Relaxed structures: BaAuH3

In BaAuH3, every Ba atom was replaced by Ca or Sr. Each began in the structure of BaAuH3, and the atoms and the lattice relaxed within its symmetry.

BaAuH3 (R3m), relaxed in PBEsol (Quantum ESPRESSO):
{"group": "R3m", "cell": {"a": 5.807, "c": 7.879}, "sites": [["Au", "3a", 0, 0, 0.42], ["Ba", "3a", 0, 0, 0.0056], ["H", "9b", 0.1709, 0.3417, 0.3957]]}

BaAuH3 (R3m), relaxed in r2SCAN (VASP):
{"group": "R3m", "cell": {"a": 5.877, "c": 8.19}, "sites": [["Au", "3a", 0, 0, 0.4123], ["Ba", "3a", 0, 0, 0.0019], ["H", "9b", 0.1686, 0.3372, 0.3995]]}

BaAuH3 (R3m), relaxed in SG4 (VASP):
{"group": "R3m", "cell": {"a": 5.789, "c": 7.799}, "sites": [["Au", "3a", 0, 0, 0.4226], ["Ba", "3a", 0, 0, 0.007], ["H", "9b", 0.1711, 0.3423, 0.3943]]}

BaAuH3 (R3m), relaxed in LDA (GPAW):
{"group": "R3m", "cell": {"a": 5.757, "c": 7.687}, "sites": [["Au", "3a", 0, 0, 0.4256], ["Ba", "3a", 0, 0, 0.0079], ["H", "9b", 0.172, 0.344, 0.393]]}

BaAuH3 (R3m), relaxed in r2SCAN+rVV10 (VASP):
{"group": "R3m", "cell": {"a": 5.847, "c": 8.048}, "sites": [["Au", "3a", 0, 0, 0.4144], ["Ba", "3a", 0, 0, 0.0033], ["H", "9b", 0.1695, 0.3391, 0.3983]]}

BaAuH3 (R3m), relaxed in HSE12s (VASP):
{"group": "R3m", "cell": {"a": 5.846, "c": 8.292}, "sites": [["Au", "3a", 0, 0, 0.4142], ["Ba", "3a", 0, 0, 0.9981], ["H", "9b", 0.1699, 0.3397, 0.4001]]}

CaAuH3 (R3m), unstable to distortion according to a learned potential, relaxed in PBEsol (Quantum ESPRESSO):
{"group": "R3m", "cell": {"a": 5.221, "c": 7.6}, "sites": [["Au", "3a", 0, 0, 0.42], ["Ca", "3a", 0, 0, 0.9921], ["H", "9b", 0.1884, 0.3768, 0.4001]]}

CaAuH3 (R3m), unstable to distortion according to a learned potential, relaxed in r2SCAN (VASP):
{"group": "R3m", "cell": {"a": 5.27, "c": 7.919}, "sites": [["Au", "3a", 0, 0, 0.415], ["Ca", "3a", 0, 0, 0.9854], ["H", "9b", 0.1857, 0.3714, 0.4041]]}

CaAuH3 (R3m), unstable to distortion according to a learned potential, relaxed in SG4 (VASP):
{"group": "R3m", "cell": {"a": 5.215, "c": 7.568}, "sites": [["Au", "3a", 0, 0, 0.4228], ["Ca", "3a", 0, 0, 0.9924], ["H", "9b", 0.1883, 0.3765, 0.3991]]}

CaAuH3 (R3m), unstable to distortion according to a learned potential, relaxed in LDA (GPAW):
{"group": "R3m", "cell": {"a": 5.174, "c": 7.41}, "sites": [["Au", "3a", 0, 0, 0.4236], ["Ca", "3a", 0, 0, 0.9953], ["H", "9b", 0.19, 0.3799, 0.3979]]}

CaAuH3 (R3m), unstable to distortion according to a learned potential, relaxed in r2SCAN+rVV10 (VASP):
{"group": "R3m", "cell": {"a": 5.261, "c": 7.773}, "sites": [["Au", "3a", 0, 0, 0.4152], ["Ca", "3a", 0, 0, 0.9885], ["H", "9b", 0.1862, 0.3724, 0.403]]}

CaAuH3 (R3m), unstable to distortion according to a learned potential, relaxed in HSE12s (VASP):
{"group": "R3m", "cell": {"a": 5.255, "c": 8.088}, "sites": [["Au", "3a", 0, 0, 0.4176], ["Ca", "3a", 0, 0, 0.9802], ["H", "9b", 0.1862, 0.3725, 0.4049]]}

SrAuH3 (R3m), unstable to distortion according to a learned potential, relaxed in PBEsol (Quantum ESPRESSO) (doubtful: two programs disagree under PBEsol):
{"group": "R3m", "cell": {"a": 5.486, "c": 7.768}, "sites": [["Au", "3a", 0, 0, 0.4202], ["H", "9b", 0.1802, 0.3603, 0.3979], ["Sr", "3a", 0, 0, 0.9985]]}

SrAuH3 (R3m), unstable to distortion according to a learned potential, relaxed in r2SCAN (VASP) (doubtful: two programs disagree under PBEsol):
{"group": "R3m", "cell": {"a": 5.542, "c": 8.106}, "sites": [["Au", "3a", 0, 0, 0.4142], ["H", "9b", 0.1777, 0.3555, 0.402], ["Sr", "3a", 0, 0, 0.9924]]}

SrAuH3 (R3m), unstable to distortion according to a learned potential, relaxed in SG4 (VASP):
{"group": "R3m", "cell": {"a": 5.486, "c": 7.744}, "sites": [["Au", "3a", 0, 0, 0.422], ["H", "9b", 0.1799, 0.3597, 0.3972], ["Sr", "3a", 0, 0, 0.999]]}

SrAuH3 (R3m), unstable to distortion according to a learned potential, relaxed in LDA (GPAW) (doubtful: it relaxed to a cell whose proportions differ from the given one's by over 8%):
{"group": "R3m", "cell": {"a": 5.442, "c": 7.535}, "sites": [["Au", "3a", 0, 0, 0.4263], ["H", "9b", 0.1813, 0.3625, 0.3948], ["Sr", "3a", 0, 0, 0.0019]]}

SrAuH3 (R3m), unstable to distortion according to a learned potential, relaxed in r2SCAN+rVV10 (VASP):
{"group": "R3m", "cell": {"a": 5.527, "c": 7.947}, "sites": [["Au", "3a", 0, 0, 0.4152], ["H", "9b", 0.1783, 0.3567, 0.4007], ["Sr", "3a", 0, 0, 0.9953]]}

SrAuH3 (R3m), unstable to distortion according to a learned potential, relaxed in HSE12s (VASP):
{"group": "R3m", "cell": {"a": 5.505, "c": 8.327}, "sites": [["Au", "3a", 0, 0, 0.4168], ["H", "9b", 0.179, 0.3581, 0.4034], ["Sr", "3a", 0, 0, 0.9857]]}

SrAuH3 (R3m), held on the lattice of BaAuH3, relaxed in HSE06 (VASP):
{"group": "R3m", "cell": {"a": 5.856, "c": 8.32}, "sites": [["Au", "3a", 0, 0, 0.4112], ["H", "9b", 0.1698, 0.3396, 0.4042], ["Sr", "3a", 0, 0, 0.9887]]}

SrAuH3 (R3m), held on the lattice of BaAuH3, relaxed in PBEsol (Quantum ESPRESSO):
{"group": "R3m", "cell": {"a": 5.808, "c": 7.878}, "sites": [["Au", "3a", 0, 0, 0.4123], ["H", "9b", 0.171, 0.342, 0.3999], ["Sr", "3a", 0, 0, 0.0005]]}

SrAuH3 (R3m), held on the lattice of BaAuH3, relaxed in r2SCAN (VASP):
{"group": "R3m", "cell": {"a": 5.877, "c": 8.187}, "sites": [["Au", "3a", 0, 0, 0.4085], ["H", "9b", 0.1686, 0.3372, 0.4029], ["Sr", "3a", 0, 0, 0.9953]]}

SrAuH3 (R3m), held on the lattice of BaAuH3, relaxed in SG4 (VASP):
{"group": "R3m", "cell": {"a": 5.789, "c": 7.798}, "sites": [["Au", "3a", 0, 0, 0.4147], ["H", "9b", 0.1712, 0.3424, 0.3989], ["Sr", "3a", 0, 0, 0.0011]]}

SrAuH3 (R3m), held on the lattice of BaAuH3, relaxed in LDA (GPAW):
{"group": "R3m", "cell": {"a": 5.757, "c": 7.688}, "sites": [["Au", "3a", 0, 0, 0.4143], ["H", "9b", 0.1724, 0.3447, 0.3983], ["Sr", "3a", 0, 0, 0.0034]]}

SrAuH3 (R3m), held on the lattice of BaAuH3, relaxed in r2SCAN+rVV10 (VASP):
{"group": "R3m", "cell": {"a": 5.847, "c": 8.05}, "sites": [["Au", "3a", 0, 0, 0.4094], ["H", "9b", 0.1696, 0.3392, 0.4021], ["Sr", "3a", 0, 0, 0.997]]}

SrAuH3 (R3m), held on the lattice of BaAuH3, relaxed in HSE12s (VASP):
{"group": "R3m", "cell": {"a": 5.845, "c": 8.3}, "sites": [["Au", "3a", 0, 0, 0.412], ["H", "9b", 0.1699, 0.3398, 0.4043], ["Sr", "3a", 0, 0, 0.9876]]}
